Relaxed structures: Hf3FeCo2

Shear strain was applied to Hf3FeCo2 between [11-20] and [1-100]. The strain is the decrease of the right angle between them, in hundredths of a radian. Indices refer to the conventional cell of the ordered crystal (P-3m1). On the cubic axes of the simpler crystal in which Fe and Co aren't told apart, [11-20] is of the type <110> and [1-100] is of the type <211>. Only the atoms relaxed in the strained cells.

Hf3FeCo2 (P-3m1), +2.25% shear strain between [11-20] and [1-100], spin-polarized, relaxed in PBEsol (VASP):
{"group": "P-1", "cell": {"a": 4.351, "b": 4.394, "c": 10.759, "alpha": 90.0, "beta": 90.0, "gamma": 119.03}, "sites": [["Co", "1a", 0, 0, 0], ["Co", "1b", 0, 0, 0.5], ["Co", "2i", 0.3334, 0.6672, 0.6668], ["Fe", "2i", 0.3333, 0.6667, 0.1667], ["Hf", "2i", 0, 0.0006, 0.7513], ["Hf", "2i", 0.3333, 0.6664, 0.4154], ["Hf", "2i", 0.3333, 0.6664, 0.9169]]}

Hf3FeCo2 (P-3m1), +4.5% shear strain between [11-20] and [1-100], spin-polarized, relaxed in PBEsol (VASP):
{"group": "P-1", "cell": {"a": 4.308, "b": 4.395, "c": 10.759, "alpha": 90.0, "beta": 90.0, "gamma": 118.05}, "sites": [["Co", "1a", 0, 0, 0], ["Co", "1b", 0, 0, 0.5], ["Co", "2i", 0.3336, 0.6678, 0.6669], ["Fe", "2i", 0.3332, 0.6666, 0.1667], ["Hf", "2i", 0.0002, 0.0012, 0.7512], ["Hf", "2i", 0.3332, 0.6661, 0.4155], ["Hf", "2i", 0.3334, 0.6661, 0.9168]]}

Hf3FeCo2 (P-3m1), +6.75% shear strain between [11-20] and [1-100], spin-polarized, relaxed in PBEsol (VASP):
{"group": "P-1", "cell": {"a": 4.266, "b": 4.396, "c": 10.759, "alpha": 90.0, "beta": 90.0, "gamma": 117.07}, "sites": [["Co", "1a", 0, 0, 0], ["Co", "1b", 0, 0, 0.5], ["Co", "2i", 0.3341, 0.6687, 0.667], ["Fe", "2i", 0.3331, 0.6664, 0.1667], ["Hf", "2i", 0.0004, 0.002, 0.7511], ["Hf", "2i", 0.3331, 0.6656, 0.4156], ["Hf", "2i", 0.3334, 0.666, 0.9168]]}
